Relaxed structures: La6RhCo

Films of La6RhCo were cut with (10-10) or (11-20) faces. Each has the bulk's composition, and bare surfaces. The in-plane lattice was held at the bulk's, and all atoms relaxed.

La6RhCo (R-3), relaxed in PBEsol:
{"group": "R-3", "cell": {"a": 6.748, "c": 19.435}, "sites": [["Co", "3a", 0, 0, 0], ["La", "18f", 0.0026, 0.3409, 0.5851], ["Rh", "3b", 0, 0, 0.5]]}

The (10-10) surface of La6RhCo (R-3), 9.7 Å film, relaxed in r2SCAN:
40
Lattice="19.897 0 0 0 6.8744 0 0 0 20.8804" pbc="T T F"
La 14.872 5.356 6.576
La 17.738 1.581 6.708
La 1.688 6.308 6.802
La 13.258 1.834 6.857
La 5.945 1.034 7.125
La 8.227 4.159 7.064
Rh 15.757 3.254 7.856
La 4.693 4.566 8.011
Co 13.087 0.031 8.324
La 9.779 1.263 8.415
La 1.605 2.475 8.391
Rh 3.528 0.269 8.531
La 18.084 4.821 8.593
Co 7.389 2.864 8.83
La 11.531 4.871 8.849
La 15.436 0.96 9.456
La 7.696 5.633 10.015
La 5.239 2.198 10.441
Co 0 3.437 10.44
Rh 9.949 3.437 10.44
La 14.658 4.677 10.439
La 1.404 5.534 10.378
La 18.493 1.341 10.502
La 12.201 1.241 10.866
La 4.461 5.914 11.424
La 8.366 2.004 12.031
Co 12.508 4.01 12.05
La 1.813 2.053 12.287
Rh 16.369 6.606 12.349
La 18.292 4.399 12.489
La 10.118 5.611 12.466
Co 6.81 6.844 12.556
La 15.204 2.309 12.869
Rh 4.14 3.62 13.024
La 11.67 2.715 13.816
La 13.952 5.84 13.756
La 6.639 5.041 14.024
La 18.209 0.567 14.079
La 2.159 5.294 14.172
La 5.025 1.519 14.305

The (10-10) surface of La6RhCo (R-3), 9.7 Å film, relaxed in PBEsol:
40
Lattice="19.4362 0 0 0 6.7476 0 0 0 20.8804" pbc="T T F"
La 14.566 5.405 6.631
La 17.539 1.491 6.872
La 12.953 1.977 6.9
La 1.623 6.161 6.873
La 8.06 4.165 7.101
La 5.877 1.051 7.251
Rh 15.428 3.199 7.792
La 4.601 4.453 8.079
Co 12.829 0.065 8.382
La 9.544 1.269 8.422
La 1.586 2.458 8.396
Rh 3.484 0.282 8.594
La 17.669 4.687 8.649
La 11.233 4.848 8.849
Co 7.279 2.766 8.97
La 15.131 0.965 9.454
La 7.489 5.519 10.035
La 14.321 4.567 10.347
La 1.367 5.513 10.303
Co 0 3.374 10.44
Rh 9.718 3.374 10.44
La 5.115 2.181 10.533
La 18.069 1.234 10.578
La 11.947 1.228 10.845
La 4.305 5.782 11.426
Co 12.157 3.981 11.911
La 8.203 1.9 12.031
La 1.768 2.061 12.231
Rh 15.952 6.465 12.287
La 17.851 4.289 12.485
La 9.892 5.478 12.458
Co 6.607 6.682 12.498
La 14.836 2.294 12.802
Rh 4.008 3.548 13.089
La 13.559 5.697 13.63
La 11.377 2.583 13.779
La 17.813 0.586 14.007
La 6.483 4.771 13.981
La 1.897 5.257 14.009
La 4.871 1.343 14.249

The (11-20) surface of La6RhCo (R-3), 10.1 Å film, relaxed in r2SCAN:
24
Lattice="10.3439 -0.0254 0 -1.1881 7.6373 0 0 0 22.0663" pbc="T T F"
La 2.459 3.557 6.739
La -0.807 6.404 6.679
La 6.686 3.578 7.123
Rh 9.666 4.086 7.523
Co 3.769 3.796 8.481
La 4.602 6.668 8.467
La 9.274 1.551 9.064
La 2.501 0.912 9.543
La 1.172 4.985 9.579
La 8.032 5.341 9.904
La 5.498 2.603 10.305
Co 0 0 11.033
Rh 5.172 -0.013 11.033
La 3.658 5.009 11.762
La 1.124 2.271 12.163
La 7.984 2.627 12.487
La 6.655 6.7 12.523
La -0.118 6.061 13.002
La 4.554 0.944 13.599
Co 5.387 3.816 13.585
Rh -0.511 3.526 14.544
La 2.47 4.034 14.943
La 6.697 4.055 15.327
La 9.962 1.208 15.387

The (11-20) surface of La6RhCo (R-3), 10.1 Å film, relaxed in PBEsol:
24
Lattice="10.1332 -0.0009 0 -1.1462 7.4724 0 0 0 22.0663" pbc="T T F"
La 2.262 3.511 6.79
La -0.868 6.365 6.827
La 6.5 3.497 7.136
Rh 9.376 4.005 7.606
Co 3.668 3.724 8.531
La 4.499 6.519 8.483
La 9.055 1.508 9.138
La 2.476 0.924 9.524
La 1.124 4.881 9.623
La 7.815 5.21 9.942
La 5.418 2.602 10.32
Co 0 0 11.033
Rh 5.067 0 11.033
La 3.569 4.87 11.746
La 1.172 2.262 12.124
La 7.863 2.591 12.444
La 6.512 6.547 12.542
La -0.068 5.964 12.928
Co 5.319 3.747 13.535
La 4.488 0.953 13.583
Rh -0.389 3.467 14.46
La 2.487 3.975 14.931
La 9.855 1.107 15.239
La 6.725 3.961 15.277
